Relaxed structures: Ti2CrPt9

In Ti2CrPt9, one Cr atom in 4 was replaced by Mo or W. All runs used one cell of 48 atoms, in which the atoms and the lattice relaxed.

Ti2CrPt9 (P4/mmm), spin-polarized, relaxed in r2SCAN:
{"group": "P4/mmm", "cell": {"a": 3.915, "c": 11.747}, "sites": [["Cr", "1a", 0, 0, 0], ["Pt", "1c", 0.5, 0.5, 0], ["Pt", "2e", 0, 0.5, 0.5], ["Pt", "2h", 0.5, 0.5, 0.3349], ["Pt", "4i", 0, 0.5, 0.1702], ["Ti", "2g", 0, 0, 0.3288]]}

Mo substituting for Cr in Ti2CrPt9 (P4/mmm), 1 in 4, spin-polarized, relaxed in r2SCAN:
{"group": "I4/mmm", "cell": {"a": 7.838, "c": 23.522}, "sites": [["Cr", "2b", 0, 0, 0.5], ["Cr", "4c", 0, 0.5, 0], ["Mo", "2a", 0, 0, 0], ["Pt", "8h", 0.2484, 0.2484, 0], ["Pt", "16m", 0.2495, 0.2495, 0.1673], ["Pt", "16n", 0, 0.2467, 0.0843], ["Pt", "16n", 0, 0.25, 0.25], ["Pt", "16n", 0, 0.2515, 0.4146], ["Ti", "4e", 0, 0, 0.1654], ["Ti", "4e", 0, 0, 0.3364], ["Ti", "8g", 0, 0.5, 0.166]]}

Mo substituting for Cr in Ti2CrPt9 (P4/mmm), 1 in 4, spin-polarized, relaxed in PBEsol:
{"group": "I4/mmm", "cell": {"a": 7.789, "c": 23.376}, "sites": [["Cr", "2b", 0, 0, 0.5], ["Cr", "4c", 0, 0.5, 0], ["Mo", "2a", 0, 0, 0], ["Pt", "8h", 0.2488, 0.2488, 0], ["Pt", "16m", 0.2498, 0.2498, 0.167], ["Pt", "16n", 0, 0.2476, 0.0838], ["Pt", "16n", 0, 0.25, 0.2499], ["Pt", "16n", 0, 0.2511, 0.4154], ["Ti", "4e", 0, 0, 0.1655], ["Ti", "4e", 0, 0, 0.336], ["Ti", "8g", 0, 0.5, 0.1662]]}

W substituting for Cr in Ti2CrPt9 (P4/mmm), 1 in 4, spin-polarized, relaxed in r2SCAN:
{"group": "I4/mmm", "cell": {"a": 7.839, "c": 23.524}, "sites": [["Cr", "2b", 0, 0, 0.5], ["Cr", "4c", 0, 0.5, 0], ["Pt", "8h", 0.247, 0.247, 0], ["Pt", "16m", 0.2495, 0.2495, 0.1672], ["Pt", "16n", 0, 0.2464, 0.0843], ["Pt", "16n", 0, 0.25, 0.25], ["Pt", "16n", 0, 0.2517, 0.4148], ["Ti", "4e", 0, 0, 0.1657], ["Ti", "4e", 0, 0, 0.3368], ["Ti", "8g", 0, 0.5, 0.1663], ["W", "2a", 0, 0, 0]]}

W substituting for Cr in Ti2CrPt9 (P4/mmm), 1 in 4, spin-polarized, relaxed in PBEsol:
{"group": "I4/mmm", "cell": {"a": 7.791, "c": 23.381}, "sites": [["Cr", "2b", 0, 0, 0.5], ["Cr", "4c", 0, 0.5, 0], ["Pt", "8h", 0.2481, 0.2481, 0], ["Pt", "16m", 0.2497, 0.2497, 0.167], ["Pt", "16n", 0, 0.2474, 0.0838], ["Pt", "16n", 0, 0.2501, 0.2499], ["Pt", "16n", 0, 0.2513, 0.4155], ["Ti", "4e", 0, 0, 0.1657], ["Ti", "4e", 0, 0, 0.3362], ["Ti", "8g", 0, 0.5, 0.1664], ["W", "2a", 0, 0, 0]]}
